Relaxed structures: V3W

In V3W, every W atom was replaced by Nb or Mo. Each began in the structure of V3W, and the atoms and the lattice relaxed within its symmetry.

V3W (P4/mmm), relaxed in PBEsol (our DFT code):
{"group": "P4/mmm", "cell": {"a": 4.256, "c": 3.008}, "sites": [["V", "1a", 0, 0, 0], ["V", "2e", 0, 0.5, 0.5], ["W", "1c", 0.5, 0.5, 0]]}

V3W (P4/mmm), relaxed in LDA (GPAW):
{"group": "P4/mmm", "cell": {"a": 4.217, "c": 2.985}, "sites": [["V", "1a", 0, 0, 0], ["V", "2e", 0, 0.5, 0.5], ["W", "1c", 0.5, 0.5, 0]]}

V3W (P4/mmm), relaxed in HSE06 (our DFT code):
{"group": "P4/mmm", "cell": {"a": 4.28, "c": 2.998}, "sites": [["V", "1a", 0, 0, 0], ["V", "2e", 0, 0.5, 0.5], ["W", "1c", 0.5, 0.5, 0]]}

V3W (P4/mmm), relaxed in HISS+SOC (our DFT code):
{"group": "P4/mmm", "cell": {"a": 4.327, "c": 2.934}, "sites": [["V", "1a", 0, 0, 0], ["V", "2e", 0, 0.5, 0.5], ["W", "1c", 0.5, 0.5, 0]]}

V3Nb (P4/mmm), relaxed in LDA (GPAW):
{"group": "P4/mmm", "cell": {"a": 4.259, "c": 3.029}, "sites": [["Nb", "1c", 0.5, 0.5, 0], ["V", "1a", 0, 0, 0], ["V", "2e", 0, 0.5, 0.5]]}

V3Nb (P4/mmm), relaxed in r2SCAN (our DFT code):
{"group": "P4/mmm", "cell": {"a": 4.339, "c": 3.083}, "sites": [["Nb", "1c", 0.5, 0.5, 0], ["V", "1a", 0, 0, 0], ["V", "2e", 0, 0.5, 0.5]]}

V3Nb (P4/mmm), relaxed in HSE06 (our DFT code):
{"group": "P4/mmm", "cell": {"a": 4.319, "c": 3.066}, "sites": [["Nb", "1c", 0.5, 0.5, 0], ["V", "1a", 0, 0, 0], ["V", "2e", 0, 0.5, 0.5]]}

V3Nb (P4/mmm), relaxed in HISS+SOC (our DFT code):
{"group": "P4/mmm", "cell": {"a": 4.307, "c": 3.065}, "sites": [["Nb", "1c", 0.5, 0.5, 0], ["V", "1a", 0, 0, 0], ["V", "2e", 0, 0.5, 0.5]]}

V3Mo (P4/mmm), relaxed in LDA (GPAW):
{"group": "P4/mmm", "cell": {"a": 4.201, "c": 2.976}, "sites": [["Mo", "1c", 0.5, 0.5, 0], ["V", "1a", 0, 0, 0], ["V", "2e", 0, 0.5, 0.5]]}

V3Mo (P4/mmm), relaxed in r2SCAN (our DFT code):
{"group": "P4/mmm", "cell": {"a": 4.273, "c": 3.024}, "sites": [["Mo", "1c", 0.5, 0.5, 0], ["V", "1a", 0, 0, 0], ["V", "2e", 0, 0.5, 0.5]]}

V3Mo (P4/mmm), relaxed in HSE06 (our DFT code):
{"group": "P4/mmm", "cell": {"a": 4.27, "c": 2.978}, "sites": [["Mo", "1c", 0.5, 0.5, 0], ["V", "1a", 0, 0, 0], ["V", "2e", 0, 0.5, 0.5]]}

V3Mo (P4/mmm), relaxed in HISS+SOC (our DFT code):
{"group": "P4/mmm", "cell": {"a": 4.31, "c": 2.914}, "sites": [["Mo", "1c", 0.5, 0.5, 0], ["V", "1a", 0, 0, 0], ["V", "2e", 0, 0.5, 0.5]]}

V3Nb (P4/mmm), held on the lattice of V3W, relaxed in PBEsol (our DFT code):
{"group": "P4/mmm", "cell": {"a": 4.256, "c": 3.009}, "sites": [["Nb", "1c", 0.5, 0.5, 0], ["V", "1a", 0, 0, 0], ["V", "2e", 0, 0.5, 0.5]]}

V3Nb (P4/mmm), held on the lattice of V3W, relaxed in LDA (GPAW):
{"group": "P4/mmm", "cell": {"a": 4.217, "c": 2.984}, "sites": [["Nb", "1c", 0.5, 0.5, 0], ["V", "1a", 0, 0, 0], ["V", "2e", 0, 0.5, 0.5]]}

V3Nb (P4/mmm), held on the lattice of V3W, relaxed in r2SCAN (our DFT code):
{"group": "P4/mmm", "cell": {"a": 4.285, "c": 3.03}, "sites": [["Nb", "1c", 0.5, 0.5, 0], ["V", "1a", 0, 0, 0], ["V", "2e", 0, 0.5, 0.5]]}

V3Nb (P4/mmm), held on the lattice of V3W, relaxed in HSE06 (our DFT code):
{"group": "P4/mmm", "cell": {"a": 4.28, "c": 2.999}, "sites": [["Nb", "1c", 0.5, 0.5, 0], ["V", "1a", 0, 0, 0], ["V", "2e", 0, 0.5, 0.5]]}

V3Nb (P4/mmm), held on the lattice of V3W, relaxed in HISS+SOC (our DFT code):
{"group": "P4/mmm", "cell": {"a": 4.327, "c": 2.933}, "sites": [["Nb", "1c", 0.5, 0.5, 0], ["V", "1a", 0, 0, 0], ["V", "2e", 0, 0.5, 0.5]]}
